Relaxed structures: GdGaO3

In GdGaO3, every Ga atom was replaced by Al or In. Each began in the structure of GdGaO3, and the atoms and the lattice relaxed within its symmetry.

GdGaO3 (C2/m), spin-polarized, unstable to distortion according to a learned potential, relaxed in PBE (VASP):
{"group": "C2/m", "cell": {"a": 11.57, "b": 3.347, "c": 7.118, "beta": 104.27}, "sites": [["Ga", "4i", 0.1624, 0.5, 0.3609], ["Gd", "4i", 0.1256, 0, 0.8378], ["O", "4i", 0.007, 0.5, 0.2173], ["O", "4i", 0.1634, 0, 0.5228], ["O", "4i", 0.2256, 0, 0.1591]]}

GdInO3 (C2/m), held on the lattice of GdGaO3, spin-polarized, relaxed in PBE (VASP):
{"group": "C2/m", "cell": {"a": 11.569, "b": 3.347, "c": 7.118, "beta": 104.25}, "sites": [["Gd", "4i", 0.127, 0, 0.838], ["In", "4i", 0.1586, 0.5, 0.3425], ["O", "4i", 0.0109, 0.5, 0.8138], ["O", "4i", 0.149, 0, 0.5268], ["O", "4i", 0.2193, 0, 0.1593]]}
